Relaxed structures: Ta2TiVC4

Films of Ta2TiVC4 with (010) faces were cut to different thicknesses. Each has the bulk's composition, and bare surfaces. Indices refer to the conventional cell of the ordered crystal (C2/m). On the hexagonal axes of the simpler crystal in which Ti and V aren't told apart, (010) is of the type {11-20}. The in-plane lattice was held at the bulk's, and all atoms relaxed.

The (010) surface of Ta2TiVC4 (C2/m), 4.6 Å film, relaxed in PBEsol (GPAW):
24
Lattice="5.3283 0.0001 0 -1.7691 9.9667 0 0 0 16.0745" pbc="T T F"
C 1.832 1.228 6.509
C 0.081 3.8 6.454
C 3.478 6.167 6.454
C 1.727 8.739 6.509
Ta 3.547 2.512 6.62
Ta 0.012 7.455 6.62
Ti 0 0 6.655
V 1.78 4.983 6.751
V 2.664 0 8.037
C 4.41 1.227 8.037
Ta 0.888 2.491 8.037
C 2.679 3.759 8.037
Ti -0.885 4.983 8.037
C 0.88 6.208 8.037
Ta 2.671 7.476 8.037
C -0.851 8.74 8.037
V 1.78 4.983 9.324
Ti 0 0 9.419
Ta 3.547 2.512 9.455
Ta 0.012 7.455 9.455
C 1.832 1.228 9.566
C 0.081 3.8 9.62
C 3.478 6.167 9.62
C 1.727 8.739 9.566

The (010) surface of Ta2TiVC4 (C2/m), 6.1 Å film, relaxed in PBEsol (GPAW):
32
Lattice="5.3283 0.0001 0 -1.7691 9.9667 0 0 0 17.6118" pbc="T T F"
C 1.842 1.23 6.494
C 0.066 3.815 6.494
C 3.493 6.152 6.494
C 1.718 8.737 6.494
Ti 0 0 6.612
Ta 3.566 2.534 6.64
Ta -0.007 7.433 6.64
V 1.78 4.983 6.828
V 2.664 0 7.898
C 4.418 1.223 7.97
Ta 0.897 2.482 7.957
C 2.675 3.765 8.046
Ti -0.885 4.983 8.027
C 0.884 6.202 8.046
Ta 2.662 7.485 7.957
C -0.859 8.744 7.97
Ti 0 0 9.585
C 1.769 1.218 9.566
C 0.025 3.761 9.642
C 3.534 6.206 9.642
C 1.79 8.748 9.566
Ta 3.547 2.501 9.655
V 1.78 4.983 9.714
Ta 0.012 7.466 9.655
V 2.664 0 10.784
Ta 0.877 2.449 10.972
Ti -0.885 4.983 11
Ta 2.682 7.517 10.972
C 4.378 1.169 11.118
C 2.602 3.753 11.118
C 0.957 6.213 11.118
C -0.819 8.798 11.118

The (010) surface of Ta2TiVC4 (C2/m), 7.7 Å film, relaxed in PBEsol (GPAW):
40
Lattice="5.3283 0.0001 0 -1.7691 9.9667 0 0 0 19.1491" pbc="T T F"
C 1.838 1.227 6.515
C 0.074 3.805 6.48
C 3.486 6.161 6.48
C 1.721 8.74 6.515
Ti 0 0 6.647
Ta 3.567 2.527 6.642
Ta -0.008 7.44 6.642
V 1.78 4.983 6.797
V 2.664 0 7.891
C 4.422 1.213 7.995
Ta 0.894 2.489 7.981
C 2.67 3.771 8.031
Ti -0.885 4.983 8.014
C 0.889 6.196 8.031
Ta 2.665 7.478 7.981
C -0.862 8.754 7.995
Ti 0 0 9.575
C 1.79 1.207 9.575
Ta 3.549 2.475 9.575
C 0.027 3.772 9.575
V 1.78 4.983 9.575
C 3.532 6.195 9.575
Ta 0.01 7.492 9.575
C 1.769 8.759 9.575
C 2.67 3.771 11.118
Ti -0.885 4.983 11.135
C 0.889 6.196 11.118
C 4.422 1.213 11.154
Ta 0.894 2.489 11.168
Ta 2.665 7.478 11.168
C -0.862 8.754 11.154
V 2.664 0 11.258
V 1.78 4.983 12.352
Ti 0 0 12.502
Ta 3.567 2.527 12.507
Ta -0.008 7.44 12.507
C 1.838 1.227 12.634
C 1.721 8.74 12.634
C 0.074 3.805 12.67
C 3.486 6.161 12.67
